Relaxed structures: Bi3SbSe3Te3

In Bi3SbSe3Te3, every Sb atom was replaced by Sc, As or In. Each began in the structure of Bi3SbSe3Te3, and the atoms and the lattice relaxed within its symmetry.

Bi3SbSe3Te3 (R3m), relaxed in r2SCAN+D3(BJ) (our DFT code):
{"group": "R3m", "cell": {"a": 4.241, "c": 60.26}, "sites": [["Bi", "3a", 0, 0, 0.3009], ["Bi", "3a", 0, 0, 0.6968], ["Bi", "3a", 0, 0, 0.7989], ["Sb", "3a", 0, 0, 0.2005], ["Se", "3a", 0, 0, 0.1071], ["Se", "3a", 0, 0, 0.6091], ["Se", "3a", 0, 0, 0.9983], ["Te", "3a", 0, 0, 0.3929], ["Te", "3a", 0, 0, 0.5001], ["Te", "3a", 0, 0, 0.8953]]}

Bi3SbSe3Te3 (R3m), relaxed in rVV10 (our DFT code):
{"group": "R3m", "cell": {"a": 4.338, "c": 59.619}, "sites": [["Bi", "3a", 0, 0, 0.3003], ["Bi", "3a", 0, 0, 0.6976], ["Bi", "3a", 0, 0, 0.7979], ["Sb", "3a", 0, 0, 0.2016], ["Se", "3a", 0, 0, 0.1053], ["Se", "3a", 0, 0, 0.6076], ["Se", "3a", 0, 0, 0.9982], ["Te", "3a", 0, 0, 0.3944], ["Te", "3a", 0, 0, 0.4999], ["Te", "3a", 0, 0, 0.8971]]}

Bi3SbSe3Te3 (R3m), relaxed in optPBE-vdW (VASP):
{"group": "R3m", "cell": {"a": 4.317, "c": 60.979}, "sites": [["Bi", "3a", 0, 0, 0.3009], ["Bi", "3a", 0, 0, 0.6969], ["Bi", "3a", 0, 0, 0.7987], ["Sb", "3a", 0, 0, 0.2006], ["Se", "3a", 0, 0, 0.1069], ["Se", "3a", 0, 0, 0.609], ["Se", "3a", 0, 0, 0.9983], ["Te", "3a", 0, 0, 0.393], ["Te", "3a", 0, 0, 0.5001], ["Te", "3a", 0, 0, 0.8956]]}

Bi3SbSe3Te3 (R3m), relaxed in r2SCAN+rVV10 (our DFT code):
{"group": "R3m", "cell": {"a": 4.243, "c": 60.234}, "sites": [["Bi", "3a", 0, 0, 0.3009], ["Bi", "3a", 0, 0, 0.6968], ["Bi", "3a", 0, 0, 0.7988], ["Sb", "3a", 0, 0, 0.2005], ["Se", "3a", 0, 0, 0.107], ["Se", "3a", 0, 0, 0.6091], ["Se", "3a", 0, 0, 0.9983], ["Te", "3a", 0, 0, 0.393], ["Te", "3a", 0, 0, 0.5001], ["Te", "3a", 0, 0, 0.8954]]}

Bi3ScSe3Te3 (R3m), relaxed in rVV10 (our DFT code):
{"group": "R3m", "cell": {"a": 4.277, "c": 60.081}, "sites": [["Bi", "3a", 0, 0, 0.2007], ["Bi", "3a", 0, 0, 0.3026], ["Bi", "3a", 0, 0, 0.7003], ["Sc", "3a", 0, 0, 0.7995], ["Se", "3a", 0, 0, 0.0011], ["Se", "3a", 0, 0, 0.3927], ["Se", "3a", 0, 0, 0.8929], ["Te", "3a", 0, 0, 0.1081], ["Te", "3a", 0, 0, 0.4968], ["Te", "3a", 0, 0, 0.6053]]}

Bi3ScSe3Te3 (R3m), relaxed in optPBE-vdW (VASP):
{"group": "R3m", "cell": {"a": 4.264, "c": 61.418}, "sites": [["Bi", "3a", 0, 0, 0.1998], ["Bi", "3a", 0, 0, 0.3035], ["Bi", "3a", 0, 0, 0.6997], ["Sc", "3a", 0, 0, 0.8001], ["Se", "3a", 0, 0, 0.0013], ["Se", "3a", 0, 0, 0.3915], ["Se", "3a", 0, 0, 0.8912], ["Te", "3a", 0, 0, 0.1092], ["Te", "3a", 0, 0, 0.4969], ["Te", "3a", 0, 0, 0.6069]]}

Bi3ScSe3Te3 (R3m), relaxed in r2SCAN+rVV10 (our DFT code):
{"group": "R3m", "cell": {"a": 4.202, "c": 60.428}, "sites": [["Bi", "3a", 0, 0, 0.3003], ["Bi", "3a", 0, 0, 0.6965], ["Bi", "3a", 0, 0, 0.8001], ["Sc", "3a", 0, 0, 0.2], ["Se", "3a", 0, 0, 0.1087], ["Se", "3a", 0, 0, 0.6086], ["Se", "3a", 0, 0, 0.9987], ["Te", "3a", 0, 0, 0.3931], ["Te", "3a", 0, 0, 0.5028], ["Te", "3a", 0, 0, 0.8913]]}

Bi3AsSe3Te3 (R3m), relaxed in r2SCAN+D3(BJ) (our DFT code):
{"group": "R3m", "cell": {"a": 4.18, "c": 59.671}, "sites": [["As", "3a", 0, 0, 0.2007], ["Bi", "3a", 0, 0, 0.2993], ["Bi", "3a", 0, 0, 0.6967], ["Bi", "3a", 0, 0, 0.8012], ["Se", "3a", 0, 0, 0.1084], ["Se", "3a", 0, 0, 0.6067], ["Se", "3a", 0, 0, 0.9974], ["Te", "3a", 0, 0, 0.3936], ["Te", "3a", 0, 0, 0.5034], ["Te", "3a", 0, 0, 0.8926]]}

Bi3AsSe3Te3 (R3m), relaxed in rVV10 (our DFT code):
{"group": "R3m", "cell": {"a": 4.282, "c": 59.024}, "sites": [["As", "3a", 0, 0, 0.7981], ["Bi", "3a", 0, 0, 0.1997], ["Bi", "3a", 0, 0, 0.3025], ["Bi", "3a", 0, 0, 0.7013], ["Se", "3a", 0, 0, 0.0027], ["Se", "3a", 0, 0, 0.3948], ["Se", "3a", 0, 0, 0.8934], ["Te", "3a", 0, 0, 0.1056], ["Te", "3a", 0, 0, 0.4969], ["Te", "3a", 0, 0, 0.6049]]}

Bi3AsSe3Te3 (R3m), relaxed in optPBE-vdW (VASP):
{"group": "R3m", "cell": {"a": 4.259, "c": 60.375}, "sites": [["As", "3a", 0, 0, 0.7991], ["Bi", "3a", 0, 0, 0.1989], ["Bi", "3a", 0, 0, 0.3033], ["Bi", "3a", 0, 0, 0.7007], ["Se", "3a", 0, 0, 0.0026], ["Se", "3a", 0, 0, 0.3934], ["Se", "3a", 0, 0, 0.8918], ["Te", "3a", 0, 0, 0.107], ["Te", "3a", 0, 0, 0.4967], ["Te", "3a", 0, 0, 0.6064]]}

Bi3AsSe3Te3 (R3m), relaxed in r2SCAN+rVV10 (our DFT code):
{"group": "R3m", "cell": {"a": 4.183, "c": 59.689}, "sites": [["As", "3a", 0, 0, 0.7993], ["Bi", "3a", 0, 0, 0.1988], ["Bi", "3a", 0, 0, 0.3033], ["Bi", "3a", 0, 0, 0.7006], ["Se", "3a", 0, 0, 0.0025], ["Se", "3a", 0, 0, 0.3933], ["Se", "3a", 0, 0, 0.8917], ["Te", "3a", 0, 0, 0.1074], ["Te", "3a", 0, 0, 0.4967], ["Te", "3a", 0, 0, 0.6064]]}

Bi3InSe3Te3 (R3m), relaxed in r2SCAN+D3(BJ) (our DFT code):
{"group": "R3m", "cell": {"a": 4.239, "c": 59.877}, "sites": [["Bi", "3a", 0, 0, 0.3005], ["Bi", "3a", 0, 0, 0.6968], ["Bi", "3a", 0, 0, 0.7996], ["In", "3a", 0, 0, 0.201], ["Se", "3a", 0, 0, 0.1079], ["Se", "3a", 0, 0, 0.6088], ["Se", "3a", 0, 0, 0.9985], ["Te", "3a", 0, 0, 0.3932], ["Te", "3a", 0, 0, 0.5014], ["Te", "3a", 0, 0, 0.8923]]}

Bi3InSe3Te3 (R3m), relaxed in rVV10 (our DFT code):
{"group": "R3m", "cell": {"a": 4.337, "c": 59.121}, "sites": [["Bi", "3a", 0, 0, 0.2997], ["Bi", "3a", 0, 0, 0.6976], ["Bi", "3a", 0, 0, 0.7987], ["In", "3a", 0, 0, 0.2022], ["Se", "3a", 0, 0, 0.106], ["Se", "3a", 0, 0, 0.607], ["Se", "3a", 0, 0, 0.9984], ["Te", "3a", 0, 0, 0.3948], ["Te", "3a", 0, 0, 0.5013], ["Te", "3a", 0, 0, 0.8943]]}

Bi3InSe3Te3 (R3m), relaxed in optPBE-vdW (VASP):
{"group": "R3m", "cell": {"a": 4.317, "c": 60.611}, "sites": [["Bi", "3a", 0, 0, 0.3005], ["Bi", "3a", 0, 0, 0.6969], ["Bi", "3a", 0, 0, 0.7994], ["In", "3a", 0, 0, 0.2012], ["Se", "3a", 0, 0, 0.1076], ["Se", "3a", 0, 0, 0.6086], ["Se", "3a", 0, 0, 0.9985], ["Te", "3a", 0, 0, 0.3933], ["Te", "3a", 0, 0, 0.5012], ["Te", "3a", 0, 0, 0.8927]]}

Bi3InSe3Te3 (R3m), relaxed in r2SCAN+rVV10 (our DFT code):
{"group": "R3m", "cell": {"a": 4.24, "c": 59.853}, "sites": [["Bi", "3a", 0, 0, 0.2004], ["Bi", "3a", 0, 0, 0.3032], ["Bi", "3a", 0, 0, 0.6995], ["In", "3a", 0, 0, 0.799], ["Se", "3a", 0, 0, 0.0015], ["Se", "3a", 0, 0, 0.3914], ["Se", "3a", 0, 0, 0.8922], ["Te", "3a", 0, 0, 0.1076], ["Te", "3a", 0, 0, 0.4985], ["Te", "3a", 0, 0, 0.6067]]}

Bi3AsSe3Te3 (R3m), held on the lattice of Bi3SbSe3Te3, relaxed in r2SCAN+D3(BJ) (our DFT code):
{"group": "R3m", "cell": {"a": 4.241, "c": 60.239}, "sites": [["As", "3a", 0, 0, 0.7998], ["Bi", "3a", 0, 0, 0.1984], ["Bi", "3a", 0, 0, 0.3038], ["Bi", "3a", 0, 0, 0.7003], ["Se", "3a", 0, 0, 0.0025], ["Se", "3a", 0, 0, 0.3921], ["Se", "3a", 0, 0, 0.8905], ["Te", "3a", 0, 0, 0.1084], ["Te", "3a", 0, 0, 0.4967], ["Te", "3a", 0, 0, 0.6076]]}

Bi3AsSe3Te3 (R3m), held on the lattice of Bi3SbSe3Te3, relaxed in rVV10 (our DFT code):
{"group": "R3m", "cell": {"a": 4.338, "c": 59.619}, "sites": [["As", "3a", 0, 0, 0.7984], ["Bi", "3a", 0, 0, 0.1995], ["Bi", "3a", 0, 0, 0.3029], ["Bi", "3a", 0, 0, 0.7011], ["Se", "3a", 0, 0, 0.0027], ["Se", "3a", 0, 0, 0.3939], ["Se", "3a", 0, 0, 0.8925], ["Te", "3a", 0, 0, 0.1063], ["Te", "3a", 0, 0, 0.4969], ["Te", "3a", 0, 0, 0.6058]]}

Bi3AsSe3Te3 (R3m), held on the lattice of Bi3SbSe3Te3, relaxed in optPBE-vdW (VASP):
{"group": "R3m", "cell": {"a": 4.317, "c": 60.974}, "sites": [["As", "3a", 0, 0, 0.7995], ["Bi", "3a", 0, 0, 0.1985], ["Bi", "3a", 0, 0, 0.3039], ["Bi", "3a", 0, 0, 0.7004], ["Se", "3a", 0, 0, 0.0026], ["Se", "3a", 0, 0, 0.3924], ["Se", "3a", 0, 0, 0.8906], ["Te", "3a", 0, 0, 0.1079], ["Te", "3a", 0, 0, 0.4966], ["Te", "3a", 0, 0, 0.6076]]}

Bi3AsSe3Te3 (R3m), held on the lattice of Bi3SbSe3Te3, relaxed in r2SCAN+rVV10 (our DFT code):
{"group": "R3m", "cell": {"a": 4.243, "c": 60.226}, "sites": [["As", "3a", 0, 0, 0.2003], ["Bi", "3a", 0, 0, 0.2997], ["Bi", "3a", 0, 0, 0.6962], ["Bi", "3a", 0, 0, 0.8016], ["Se", "3a", 0, 0, 0.1094], ["Se", "3a", 0, 0, 0.6078], ["Se", "3a", 0, 0, 0.9975], ["Te", "3a", 0, 0, 0.3925], ["Te", "3a", 0, 0, 0.5033], ["Te", "3a", 0, 0, 0.8918]]}
